Relaxed structures: ZrTiO4

Films of ZrTiO4 with (010) faces were cut to different thicknesses. Each has the bulk's composition, and bare surfaces. Indices refer to the conventional cell of the ordered crystal (P2/c). The in-plane lattice was held at the bulk's, and all atoms relaxed.

ZrTiO4 (P2/c), relaxed in PBEsol (Quantum ESPRESSO):
{"group": "P2/c", "cell": {"a": 4.899, "b": 5.123, "c": 5.044, "beta": 97.92}, "sites": [["O", "4g", 0.2466, 0.4417, 0.513], ["O", "4g", 0.2612, 0.0716, 0.9046], ["Ti", "2e", 0, 0.3062, 0.75], ["Zr", "2f", 0.5, 0.2369, 0.25]]}

The (010) surface of ZrTiO4 (P2/c), 5.1 Å film, relaxed in PBEsol (Quantum ESPRESSO):
12
Lattice="5.046 -0.0004 0 -0.6737 4.8553 0 0 0 17.3931" pbc="T T F"
O 2.758 0.115 6.529
O -0.215 2.312 6.529
Ti 3.794 1.213 7.515
Zr 0.934 3.641 7.509
O 2.466 2.443 8.201
O -0.597 4.84 8.201
O -0.057 2.443 9.192
O 1.926 4.839 9.192
Ti 1.271 1.214 9.878
Zr 3.457 3.641 9.884
O 0.235 0.116 10.864
O 2.308 2.312 10.864

The (010) surface of ZrTiO4 (P2/c), 10.2 Å film, relaxed in PBEsol (Quantum ESPRESSO):
24
Lattice="5.046 -0.0004 0 -0.6737 4.8553 0 0 0 22.5155" pbc="T T F"
O 2.778 0.107 6.483
O -0.235 2.32 6.483
Ti 3.794 1.213 7.507
Zr 0.934 3.641 7.453
O 0.135 0.006 8.22
O 2.408 2.421 8.22
O 2.705 0.047 9.07
O -0.162 2.381 9.07
Ti 1.271 1.214 9.66
Zr 3.457 3.641 10.008
O 1.912 2.487 10.804
O -0.043 4.796 10.804
O 4.435 2.486 11.711
O 2.479 4.796 11.711
Zr 0.934 3.641 12.507
Ti 3.794 1.213 12.856
O 0.182 0.047 13.446
O 2.361 2.38 13.446
O 2.658 0.006 14.295
O -0.115 2.422 14.295
Ti 1.271 1.214 15.009
Zr 3.457 3.641 15.063
O 0.255 0.107 16.032
O 2.288 2.32 16.032

The (010) surface of ZrTiO4 (P2/c), 15.4 Å film, relaxed in PBEsol (Quantum ESPRESSO):
36
Lattice="5.046 -0.0004 0 -0.6737 4.8553 0 0 0 27.6378" pbc="T T F"
O 2.777 0.109 6.465
O -0.234 2.319 6.465
Zr 0.934 3.641 7.439
Ti 3.794 1.213 7.49
O 0.13 0.003 8.212
O 2.413 2.424 8.212
O 2.694 0.044 9.045
O -0.151 2.384 9.045
Ti 1.271 1.214 9.64
Zr 3.457 3.641 9.996
O 1.905 2.478 10.804
O -0.036 4.805 10.804
O 4.416 2.498 11.655
O 2.499 4.784 11.655
Zr 0.934 3.641 12.467
Ti 3.794 1.213 12.819
O 0.163 0.032 13.468
O 2.38 2.396 13.468
O 2.686 0.032 14.17
O -0.143 2.396 14.17
Ti 1.271 1.214 14.819
Zr 3.457 3.641 15.171
O 1.893 2.499 15.982
O -0.024 4.784 15.982
O 4.427 2.478 16.834
O 2.487 4.804 16.834
Zr 0.934 3.641 17.642
Ti 3.794 1.213 17.998
O 0.171 0.044 18.593
O 2.372 2.383 18.593
O 2.653 0.003 19.426
O -0.11 2.425 19.426
Ti 1.271 1.214 20.148
Zr 3.457 3.641 20.199
O 0.254 0.109 21.172
O 2.289 2.318 21.172
